Relaxed structures: Pb5SnZnSe7

Hydrostatic pressure was applied to Pb5SnZnSe7. The atoms and the lattice relaxed at each pressure.

Pb5SnZnSe7 (R3m), unstable to distortion according to a learned potential, relaxed in SOGGA11 (VASP):
{"group": "R3m", "cell": {"a": 4.221, "c": 72.205}, "sites": [["Pb", "3a", 0, 0, 0.0733], ["Pb", "3a", 0, 0, 0.3564], ["Pb", "3a", 0, 0, 0.6396], ["Pb", "3a", 0, 0, 0.7902], ["Pb", "3a", 0, 0, 0.9229], ["Se", "3a", 0, 0, 0.1487], ["Se", "3a", 0, 0, 0.2812], ["Se", "3a", 0, 0, 0.4317], ["Se", "3a", 0, 0, 0.5638], ["Se", "3a", 0, 0, 0.7148], ["Se", "3a", 0, 0, 0.8615], ["Se", "3a", 0, 0, 0.998], ["Sn", "3a", 0, 0, 0.5049], ["Zn", "3a", 0, 0, 0.213]]}

Pb5SnZnSe7 (R3m), unstable to distortion according to a learned potential, relaxed in vdW-DF-C09 (SIESTA):
{"group": "R3m", "cell": {"a": 4.249, "c": 72.907}, "sites": [["Pb", "3a", 0, 0, 0.0766], ["Pb", "3a", 0, 0, 0.2106], ["Pb", "3a", 0, 0, 0.3602], ["Pb", "3a", 0, 0, 0.6437], ["Pb", "3a", 0, 0, 0.9271], ["Se", "3a", 0, 0, 0.0019], ["Se", "3a", 0, 0, 0.1378], ["Se", "3a", 0, 0, 0.2854], ["Se", "3a", 0, 0, 0.4355], ["Se", "3a", 0, 0, 0.5689], ["Se", "3a", 0, 0, 0.7185], ["Se", "3a", 0, 0, 0.8522], ["Sn", "3a", 0, 0, 0.4953], ["Zn", "3a", 0, 0, 0.7864]]}

Pb5SnZnSe7 (R3m), at 1.5 GPa, relaxed in r2SCAN (VASP):
{"group": "R3m", "cell": {"a": 4.226, "c": 72.783}, "sites": [["Pb", "3a", 0, 0, 0.0731], ["Pb", "3a", 0, 0, 0.3565], ["Pb", "3a", 0, 0, 0.64], ["Pb", "3a", 0, 0, 0.7896], ["Pb", "3a", 0, 0, 0.9236], ["Se", "3a", 0, 0, 0.1478], ["Se", "3a", 0, 0, 0.2816], ["Se", "3a", 0, 0, 0.4311], ["Se", "3a", 0, 0, 0.5645], ["Se", "3a", 0, 0, 0.7146], ["Se", "3a", 0, 0, 0.8613], ["Se", "3a", 0, 0, 0.9981], ["Sn", "3a", 0, 0, 0.5046], ["Zn", "3a", 0, 0, 0.2135]]}

Pb5SnZnSe7 (R3m), at 1.5 GPa, relaxed in PBEsol (VASP):
{"group": "R3m", "cell": {"a": 4.182, "c": 71.766}, "sites": [["Pb", "3a", 0, 0, 0.0766], ["Pb", "3a", 0, 0, 0.2103], ["Pb", "3a", 0, 0, 0.3602], ["Pb", "3a", 0, 0, 0.6436], ["Pb", "3a", 0, 0, 0.927], ["Se", "3a", 0, 0, 0.0019], ["Se", "3a", 0, 0, 0.1384], ["Se", "3a", 0, 0, 0.2853], ["Se", "3a", 0, 0, 0.4357], ["Se", "3a", 0, 0, 0.5687], ["Se", "3a", 0, 0, 0.7185], ["Se", "3a", 0, 0, 0.852], ["Sn", "3a", 0, 0, 0.4953], ["Zn", "3a", 0, 0, 0.7865]]}

Pb5SnZnSe7 (R3m), at 1.5 GPa, relaxed in SOGGA11 (VASP):
{"group": "R3m", "cell": {"a": 4.187, "c": 71.631}, "sites": [["Pb", "3a", 0, 0, 0.0733], ["Pb", "3a", 0, 0, 0.3564], ["Pb", "3a", 0, 0, 0.6396], ["Pb", "3a", 0, 0, 0.7902], ["Pb", "3a", 0, 0, 0.9229], ["Se", "3a", 0, 0, 0.1487], ["Se", "3a", 0, 0, 0.2812], ["Se", "3a", 0, 0, 0.4317], ["Se", "3a", 0, 0, 0.5638], ["Se", "3a", 0, 0, 0.7149], ["Se", "3a", 0, 0, 0.8615], ["Se", "3a", 0, 0, 0.998], ["Sn", "3a", 0, 0, 0.5049], ["Zn", "3a", 0, 0, 0.213]]}

Pb5SnZnSe7 (R3m), at 1.5 GPa, relaxed in vdW-DF-C09 (SIESTA):
{"group": "R3m", "cell": {"a": 4.214, "c": 72.408}, "sites": [["Pb", "3a", 0, 0, 0.0729], ["Pb", "3a", 0, 0, 0.3563], ["Pb", "3a", 0, 0, 0.6398], ["Pb", "3a", 0, 0, 0.7895], ["Pb", "3a", 0, 0, 0.9234], ["Se", "3a", 0, 0, 0.1479], ["Se", "3a", 0, 0, 0.2815], ["Se", "3a", 0, 0, 0.4312], ["Se", "3a", 0, 0, 0.5644], ["Se", "3a", 0, 0, 0.7146], ["Se", "3a", 0, 0, 0.8621], ["Se", "3a", 0, 0, 0.998], ["Sn", "3a", 0, 0, 0.5048], ["Zn", "3a", 0, 0, 0.2136]]}

Pb5SnZnSe7 (R3m), at 3 GPa, relaxed in r2SCAN (VASP):
{"group": "R3m", "cell": {"a": 4.193, "c": 72.23}, "sites": [["Pb", "3a", 0, 0, 0.0731], ["Pb", "3a", 0, 0, 0.3565], ["Pb", "3a", 0, 0, 0.6399], ["Pb", "3a", 0, 0, 0.7896], ["Pb", "3a", 0, 0, 0.9235], ["Se", "3a", 0, 0, 0.1479], ["Se", "3a", 0, 0, 0.2815], ["Se", "3a", 0, 0, 0.4312], ["Se", "3a", 0, 0, 0.5645], ["Se", "3a", 0, 0, 0.7146], ["Se", "3a", 0, 0, 0.8614], ["Se", "3a", 0, 0, 0.9981], ["Sn", "3a", 0, 0, 0.5046], ["Zn", "3a", 0, 0, 0.2135]]}

Pb5SnZnSe7 (R3m), at 3 GPa, relaxed in PBEsol (VASP):
{"group": "R3m", "cell": {"a": 4.151, "c": 71.227}, "sites": [["Pb", "3a", 0, 0, 0.0767], ["Pb", "3a", 0, 0, 0.2102], ["Pb", "3a", 0, 0, 0.3602], ["Pb", "3a", 0, 0, 0.6436], ["Pb", "3a", 0, 0, 0.9269], ["Se", "3a", 0, 0, 0.002], ["Se", "3a", 0, 0, 0.1383], ["Se", "3a", 0, 0, 0.2853], ["Se", "3a", 0, 0, 0.4357], ["Se", "3a", 0, 0, 0.5687], ["Se", "3a", 0, 0, 0.7186], ["Se", "3a", 0, 0, 0.8519], ["Sn", "3a", 0, 0, 0.4952], ["Zn", "3a", 0, 0, 0.7866]]}

Pb5SnZnSe7 (R3m), at 3 GPa, relaxed in SOGGA11 (VASP):
{"group": "R3m", "cell": {"a": 4.157, "c": 71.094}, "sites": [["Pb", "3a", 0, 0, 0.0771], ["Pb", "3a", 0, 0, 0.2098], ["Pb", "3a", 0, 0, 0.3605], ["Pb", "3a", 0, 0, 0.6436], ["Pb", "3a", 0, 0, 0.9267], ["Se", "3a", 0, 0, 0.002], ["Se", "3a", 0, 0, 0.1385], ["Se", "3a", 0, 0, 0.2852], ["Se", "3a", 0, 0, 0.4361], ["Se", "3a", 0, 0, 0.5683], ["Se", "3a", 0, 0, 0.7188], ["Se", "3a", 0, 0, 0.8513], ["Sn", "3a", 0, 0, 0.4951], ["Zn", "3a", 0, 0, 0.787]]}

Pb5SnZnSe7 (R3m), at 3 GPa, relaxed in vdW-DF-C09 (SIESTA):
{"group": "R3m", "cell": {"a": 4.181, "c": 71.897}, "sites": [["Pb", "3a", 0, 0, 0.0767], ["Pb", "3a", 0, 0, 0.2104], ["Pb", "3a", 0, 0, 0.3603], ["Pb", "3a", 0, 0, 0.6437], ["Pb", "3a", 0, 0, 0.9271], ["Se", "3a", 0, 0, 0.002], ["Se", "3a", 0, 0, 0.1378], ["Se", "3a", 0, 0, 0.2854], ["Se", "3a", 0, 0, 0.4357], ["Se", "3a", 0, 0, 0.5688], ["Se", "3a", 0, 0, 0.7186], ["Se", "3a", 0, 0, 0.852], ["Sn", "3a", 0, 0, 0.4951], ["Zn", "3a", 0, 0, 0.7864]]}

Pb5SnZnSe7 (R3m), at 6 GPa, relaxed in r2SCAN (VASP):
{"group": "R3m", "cell": {"a": 4.132, "c": 71.334}, "sites": [["Pb", "3a", 0, 0, 0.0731], ["Pb", "3a", 0, 0, 0.3564], ["Pb", "3a", 0, 0, 0.6398], ["Pb", "3a", 0, 0, 0.7897], ["Pb", "3a", 0, 0, 0.9234], ["Se", "3a", 0, 0, 0.1481], ["Se", "3a", 0, 0, 0.2814], ["Se", "3a", 0, 0, 0.4313], ["Se", "3a", 0, 0, 0.5644], ["Se", "3a", 0, 0, 0.7147], ["Se", "3a", 0, 0, 0.8615], ["Se", "3a", 0, 0, 0.998], ["Sn", "3a", 0, 0, 0.5047], ["Zn", "3a", 0, 0, 0.2135]]}

Pb5SnZnSe7 (R3m), at 6 GPa, relaxed in PBEsol (VASP):
{"group": "R3m", "cell": {"a": 4.094, "c": 70.351}, "sites": [["Pb", "3a", 0, 0, 0.0731], ["Pb", "3a", 0, 0, 0.3564], ["Pb", "3a", 0, 0, 0.6397], ["Pb", "3a", 0, 0, 0.7899], ["Pb", "3a", 0, 0, 0.9231], ["Se", "3a", 0, 0, 0.1483], ["Se", "3a", 0, 0, 0.2813], ["Se", "3a", 0, 0, 0.4315], ["Se", "3a", 0, 0, 0.5642], ["Se", "3a", 0, 0, 0.7147], ["Se", "3a", 0, 0, 0.8617], ["Se", "3a", 0, 0, 0.998], ["Sn", "3a", 0, 0, 0.5049], ["Zn", "3a", 0, 0, 0.2133]]}

Pb5SnZnSe7 (R3m), at 6 GPa, relaxed in SOGGA11 (VASP):
{"group": "R3m", "cell": {"a": 4.1, "c": 70.298}, "sites": [["Pb", "3a", 0, 0, 0.0733], ["Pb", "3a", 0, 0, 0.3564], ["Pb", "3a", 0, 0, 0.6396], ["Pb", "3a", 0, 0, 0.7902], ["Pb", "3a", 0, 0, 0.9229], ["Se", "3a", 0, 0, 0.1487], ["Se", "3a", 0, 0, 0.2811], ["Se", "3a", 0, 0, 0.4317], ["Se", "3a", 0, 0, 0.5639], ["Se", "3a", 0, 0, 0.7149], ["Se", "3a", 0, 0, 0.8615], ["Se", "3a", 0, 0, 0.998], ["Sn", "3a", 0, 0, 0.5049], ["Zn", "3a", 0, 0, 0.213]]}

Pb5SnZnSe7 (R3m), at 6 GPa, relaxed in vdW-DF-C09 (SIESTA):
{"group": "R3m", "cell": {"a": 4.121, "c": 71.186}, "sites": [["Pb", "3a", 0, 0, 0.0768], ["Pb", "3a", 0, 0, 0.2103], ["Pb", "3a", 0, 0, 0.3604], ["Pb", "3a", 0, 0, 0.6437], ["Pb", "3a", 0, 0, 0.927], ["Se", "3a", 0, 0, 0.002], ["Se", "3a", 0, 0, 0.1378], ["Se", "3a", 0, 0, 0.2854], ["Se", "3a", 0, 0, 0.4358], ["Se", "3a", 0, 0, 0.5687], ["Se", "3a", 0, 0, 0.7187], ["Se", "3a", 0, 0, 0.8519], ["Sn", "3a", 0, 0, 0.4951], ["Zn", "3a", 0, 0, 0.7865]]}
